Crystal record: Au2BC2 (I4/mmm)

Au2BC2 was built from Li2BC2 (I4/mmm; itself made from Sc2BC2 by substitution) by replacing Li by Au.

Structure relaxed by PBE in the program VASP. Relaxed separately: the machine-learned potential SevenNet-l3i5.

Computing times, on virtual CPUs of a shared server
Method | k-points | One run
PBE (VASP) | 12×12×12 | 92 s on 1 CPU
SevenNet-l3i5 | n/a | under 1 s on 1 CPU
One run is the wall time to compute the 5-atom cell from scratch, at fixed geometry with those k-points, plus any analysis of its bands, orbitals and charges, which differs between methods.

An atom moved by 0.9 Å as the cell relaxed, so its bonds may not be those that it was built with. A machine-learned potential finds that this structure, once disturbed, distorts and gains at least 9 meV per atom. The density of states is a broadened average over interpolated bands, and can be 20% or more from the value at the Fermi level itself. The formation energy's elemental references include diamond-cubic C.

The crystal is tetragonal (I4/mmm). Its primitive cell in JSON:
{"lattice_angstrom": [[0.0, -3.1232, 0.0], [-3.1232, 0.0, 0.0], [1.5616, -1.5616, -7.4621]], "species": ["Au", "Au", "B", "C", "C"], "fractional": [[0.6213, 0.3787, 0.7574], [0.3787, 0.6213, 0.2426], [0.0, 0.0, 0.0], [0.9016, 0.0984, 0.1968], [0.0984, 0.9016, 0.8032]]}

Property | Method and value
Formation energy (eV/atom) | PBE gives 1.123, SevenNet-l3i5 gives 1.198
Volume per atom (Å³) | PBE gives 14.56, SevenNet-l3i5 gives 14.12
Density of states at E_F (states/eV per atom) | PBE gives 0.20

It has no band gap in PBE, and the states at the Fermi level are mainly Au d and C p. Local-orbital PBEsol in the program SIESTA disagrees on the volume per atom, giving 12.68 Å³.

At 0 K, SevenNet-l3i5 finds it unstable against strain. In PBE it is unstable against its elements.